Relaxed structures: ScGeTe

In ScGeTe, every Sc atom was replaced by Y, Lu or Hf. Each began in the structure of ScGeTe, and the atoms and the lattice relaxed within its symmetry.

ScGeTe (P4/nmm), relaxed in LDA (VASP):
{"group": "P4/nmm", "origin": 2, "cell": {"a": 3.809, "c": 8.595}, "sites": [["Ge", "2a", 0.25, 0.75, 0], ["Sc", "2c", 0.25, 0.25, 0.7439], ["Te", "2c", 0.25, 0.25, 0.3713]]}

ScGeTe (P4/nmm), relaxed in TM (VASP):
{"group": "P4/nmm", "origin": 2, "cell": {"a": 3.837, "c": 8.677}, "sites": [["Ge", "2a", 0.25, 0.75, 0], ["Sc", "2c", 0.25, 0.25, 0.7443], ["Te", "2c", 0.25, 0.25, 0.3726]]}

ScGeTe (P4/nmm), relaxed in optB88-vdW (CP2K):
{"group": "P4/nmm", "origin": 2, "cell": {"a": 3.934, "c": 8.932}, "sites": [["Ge", "2a", 0.25, 0.75, 0], ["Sc", "2c", 0.25, 0.25, 0.7441], ["Te", "2c", 0.25, 0.25, 0.3668]]}

YGeTe (P4/nmm), relaxed in LDA (VASP):
{"group": "P4/nmm", "origin": 2, "cell": {"a": 3.967, "c": 9.038}, "sites": [["Ge", "2a", 0.25, 0.75, 0], ["Te", "2c", 0.25, 0.25, 0.376], ["Y", "2c", 0.25, 0.25, 0.7403]]}

YGeTe (P4/nmm), relaxed in TM (VASP):
{"group": "P4/nmm", "origin": 2, "cell": {"a": 4.0, "c": 9.171}, "sites": [["Ge", "2a", 0.25, 0.75, 0], ["Te", "2c", 0.25, 0.25, 0.3768], ["Y", "2c", 0.25, 0.25, 0.741]]}

YGeTe (P4/nmm), relaxed in optB88-vdW (CP2K):
{"group": "P4/nmm", "origin": 2, "cell": {"a": 4.098, "c": 9.338}, "sites": [["Ge", "2a", 0.25, 0.75, 0], ["Te", "2c", 0.25, 0.25, 0.3722], ["Y", "2c", 0.25, 0.25, 0.7389]]}

LuGeTe (P4/nmm), relaxed in LDA (VASP):
{"group": "P4/nmm", "origin": 2, "cell": {"a": 3.899, "c": 8.841}, "sites": [["Ge", "2a", 0.25, 0.75, 0], ["Lu", "2c", 0.25, 0.25, 0.7427], ["Te", "2c", 0.25, 0.25, 0.3753]]}

LuGeTe (P4/nmm), relaxed in optB88-vdW (CP2K):
{"group": "P4/nmm", "origin": 2, "cell": {"a": 4.026, "c": 9.185}, "sites": [["Ge", "2a", 0.25, 0.75, 0], ["Lu", "2c", 0.25, 0.25, 0.7429], ["Te", "2c", 0.25, 0.25, 0.3714]]}

HfGeTe (P4/nmm), relaxed in LDA (VASP):
{"group": "P4/nmm", "origin": 2, "cell": {"a": 3.818, "c": 8.371}, "sites": [["Ge", "2a", 0.25, 0.75, 0], ["Hf", "2c", 0.25, 0.25, 0.7524], ["Te", "2c", 0.25, 0.25, 0.3793]]}

HfGeTe (P4/nmm), relaxed in TM (VASP):
{"group": "P4/nmm", "origin": 2, "cell": {"a": 3.83, "c": 8.427}, "sites": [["Ge", "2a", 0.25, 0.75, 0], ["Hf", "2c", 0.25, 0.25, 0.7527], ["Te", "2c", 0.25, 0.25, 0.3798]]}

HfGeTe (P4/nmm), relaxed in optB88-vdW (CP2K):
{"group": "P4/nmm", "origin": 2, "cell": {"a": 3.939, "c": 8.625}, "sites": [["Ge", "2a", 0.25, 0.75, 0], ["Hf", "2c", 0.25, 0.25, 0.7555], ["Te", "2c", 0.25, 0.25, 0.3755]]}

LuGeTe (P4/nmm), held on the lattice of ScGeTe, relaxed in PBEsol (our DFT code):
{"group": "P4/nmm", "origin": 2, "cell": {"a": 3.834, "c": 8.683}, "sites": [["Ge", "2a", 0.25, 0.75, 0], ["Lu", "2c", 0.25, 0.25, 0.7431], ["Te", "2c", 0.25, 0.25, 0.3785]]}

LuGeTe (P4/nmm), held on the lattice of ScGeTe, relaxed in LDA (VASP):
{"group": "P4/nmm", "origin": 2, "cell": {"a": 3.809, "c": 8.595}, "sites": [["Ge", "2a", 0.25, 0.75, 0], ["Lu", "2c", 0.25, 0.25, 0.7433], ["Te", "2c", 0.25, 0.25, 0.3781]]}

LuGeTe (P4/nmm), held on the lattice of ScGeTe, relaxed in TM (VASP):
{"group": "P4/nmm", "origin": 2, "cell": {"a": 3.838, "c": 8.684}, "sites": [["Ge", "2a", 0.25, 0.75, 0], ["Lu", "2c", 0.25, 0.25, 0.7402], ["Te", "2c", 0.25, 0.25, 0.3795]]}

LuGeTe (P4/nmm), held on the lattice of ScGeTe, relaxed in optB88-vdW (CP2K):
{"group": "P4/nmm", "origin": 2, "cell": {"a": 3.934, "c": 8.932}, "sites": [["Ge", "2a", 0.25, 0.75, 0], ["Lu", "2c", 0.25, 0.25, 0.7426], ["Te", "2c", 0.25, 0.25, 0.3739]]}
